Relaxed structures: Ca2Pd3Zn

One point defect at a time was put into Ca2Pd3Zn: Ca vacancy; Zn vacancy; Pd-on-Zn antisite. The perfect cell has 24 atoms. Its lattice was held, and the atoms relaxed.

Ca2Pd3Zn (R-3m), relaxed in PBEsol (our DFT code):
{"group": "R-3m", "cell": {"a": 5.545, "c": 12.298}, "sites": [["Ca", "6c", 0, 0, 0.3732], ["Pd", "9d", 0, 0.5, 0.5], ["Zn", "3a", 0, 0, 0]]}

Ca2Pd3Zn (R-3m), relaxed in rMS-RPBEl (VASP):
{"group": "R-3m", "cell": {"a": 5.617, "c": 12.549}, "sites": [["Ca", "6c", 0, 0, 0.3736], ["Pd", "9d", 0, 0.5, 0.5], ["Zn", "3a", 0, 0, 0]]}

A neutral Ca vacancy in Ca2Pd3Zn (R-3m), 24-atom cell, relaxed in r2SCAN (our DFT code):
{"group": "R3m", "cell": {"a": 11.204, "c": 12.346}, "sites": [["Ca", "3a", 0, 0, 0.5645], ["Ca", "9b", 0.003, 0.5015, 0.3751], ["Ca", "9b", 0.1841, 0.3681, 0.9715], ["Pd", "9b", 0.083, 0.166, 0.1633], ["Pd", "9b", 0.163, 0.0815, 0.831], ["Pd", "18c", 0.0023, 0.2608, 0.5057], ["Zn", "3a", 0, 0, 0.9978], ["Zn", "9b", 0.1686, 0.3371, 0.336]]}

A neutral Ca vacancy in Ca2Pd3Zn (R-3m), 24-atom cell, relaxed in PBEsol (our DFT code):
{"group": "R3m", "cell": {"a": 11.091, "c": 12.298}, "sites": [["Ca", "3a", 0, 0, 0.5695], ["Ca", "9b", 0.0026, 0.5013, 0.3755], ["Ca", "9b", 0.1827, 0.3654, 0.9701], ["Pd", "9b", 0.083, 0.166, 0.1633], ["Pd", "9b", 0.1633, 0.0817, 0.8308], ["Pd", "18c", 0.0019, 0.2597, 0.5054], ["Zn", "3a", 0, 0, 0.9976], ["Zn", "9b", 0.1677, 0.3354, 0.336]]}

A neutral Zn vacancy in Ca2Pd3Zn (R-3m), 24-atom cell, relaxed in r2SCAN (our DFT code):
{"group": "R-3m", "cell": {"a": 11.204, "c": 12.346}, "sites": [["Ca", "6c", 0, 0, 0.3737], ["Ca", "18h", 0.0045, 0.5023, 0.6278], ["Pd", "18g", 0, 0.2513, 0.5], ["Pd", "18h", 0.0819, 0.1638, 0.171], ["Zn", "9e", 0, 0.5, 0]]}

A neutral Zn vacancy in Ca2Pd3Zn (R-3m), 24-atom cell, relaxed in PBEsol (our DFT code):
{"group": "R-3m", "cell": {"a": 11.091, "c": 12.298}, "sites": [["Ca", "6c", 0, 0, 0.3742], ["Ca", "18h", 0.0045, 0.5022, 0.6271], ["Pd", "18g", 0, 0.2512, 0.5], ["Pd", "18h", 0.0819, 0.1638, 0.1705], ["Zn", "9e", 0, 0.5, 0]]}

A neutral Zn vacancy in Ca2Pd3Zn (R-3m), 24-atom cell, relaxed in rMS-RPBEl (VASP):
{"group": "R-3m", "cell": {"a": 11.235, "c": 12.549}, "sites": [["Ca", "6c", 0, 0, 0.3748], ["Ca", "18h", 0.0045, 0.5022, 0.6271], ["Pd", "18g", 0, 0.2514, 0.5], ["Pd", "18h", 0.082, 0.1639, 0.1724], ["Zn", "9e", 0, 0.5, 0]]}

A neutral Pd-on-Zn antisite in Ca2Pd3Zn (R-3m), 24-atom cell, relaxed in r2SCAN (our DFT code):
{"group": "R-3m", "cell": {"a": 11.204, "c": 12.346}, "sites": [["Ca", "6c", 0, 0, 0.3738], ["Ca", "18h", 0.0062, 0.5031, 0.6284], ["Pd", "3a", 0, 0, 0], ["Pd", "18g", 0, 0.2501, 0.5], ["Pd", "18h", 0.0831, 0.1662, 0.1746], ["Zn", "9e", 0, 0.5, 0]]}

A neutral Pd-on-Zn antisite in Ca2Pd3Zn (R-3m), 24-atom cell, relaxed in PBEsol (our DFT code):
{"group": "R-3m", "cell": {"a": 11.091, "c": 12.298}, "sites": [["Ca", "6c", 0, 0, 0.3744], ["Ca", "18h", 0.0062, 0.5031, 0.6277], ["Pd", "3a", 0, 0, 0], ["Pd", "18g", 0, 0.25, 0.5], ["Pd", "18h", 0.0831, 0.1661, 0.1741], ["Zn", "9e", 0, 0.5, 0]]}

A neutral Pd-on-Zn antisite in Ca2Pd3Zn (R-3m), 24-atom cell, relaxed in rMS-RPBEl (VASP):
{"group": "R-3m", "cell": {"a": 11.235, "c": 12.549}, "sites": [["Ca", "6c", 0, 0, 0.3743], ["Ca", "18h", 0.006, 0.503, 0.6275], ["Pd", "3a", 0, 0, 0], ["Pd", "18g", 0, 0.2498, 0.5], ["Pd", "18h", 0.0831, 0.1662, 0.1735], ["Zn", "9e", 0, 0.5, 0]]}
